SrMgZn2Ga2 (P-3m1)

SrMgZn2Ga2 was built from SrMgAu2Ga2 (P-3m1) by replacing Au by Zn.

r2SCAN: meta-GGA DFT, gave the structure
HSE06: hybrid DFT, relaxed for itself

Computing times, on virtual CPUs of a shared AMD EPYC server
Method | k-points | One run
r2SCAN | 9×9×5 | 30 s on 1 CPU
r2SCAN+SOC | 9×9×5 | 68 s on 1 CPU
HSE06 | 7×7×4 | 56 s on 2 CPUs
One run is the wall time to compute the 6-atom cell from scratch, at fixed geometry with those k-points, plus any analysis of its bands, orbitals and charges, which differs between methods.

The plasma energy is the unscreened one, from the bands' slopes on the Fermi surface, which was sampled on a fine grid of its own, and not on the k-mesh. It is not the plasmon's energy, which is shifted by transitions between bands. Among metals that have been measured, Drude fits to optical data mostly come within 10% of such values for simple and noble metals. They are up to about 40% lower for transition metals and their compounds, and lower still for strongly correlated ones. The mean over directions is a root mean square. The resistivity is only the part that phonons cause in a perfect, ordered crystal, by the Boltzmann equation with harmonic phonons and no thermal expansion. In tests, half of 74 compounds measured 1.1 to 2 times r2SCAN's value, or 1.2 to 2.1 times PBEsol's, in part from their defects. A quarter measured more, carbides often several times as much, and a few about a third less than was computed. The mean over directions is the inverse of the mean conductivity, and is near a polycrystal's value. HSE06 tends to make a metal's bands too wide and its moments too large, so a GGA is often nearer to measurement.

{"space_group": "P-3m1 (No. 164)", "abc_angstrom": [4.364, 4.364, 7.498], "angles": [90, 90, 120], "sites": [["Mg", "1b", 0, 0, 0.5], ["Ga", "2d", 0.6667, 0.3333, 0.2906], ["Sr", "1a", 0, 0, 0], ["Zn", "2d", 0.3333, 0.6667, 0.3091]]}

Method | Formation energy (eV/atom) | Volume per atom (Å³) | Resistivity from phonons at 300 K (mean over directions), in μΩ cm | Drude plasma energy (mean over directions), in eV
r2SCAN | −0.343 | 20.61 | 19.7 | 4.94
HSE06 | −0.296 | 21.26 | n/a | n/a

It has no band gap in r2SCAN. It has none in HSE06 either.

At 0 K, r2SCAN finds no imaginary vibration in a supercell of 192 atoms.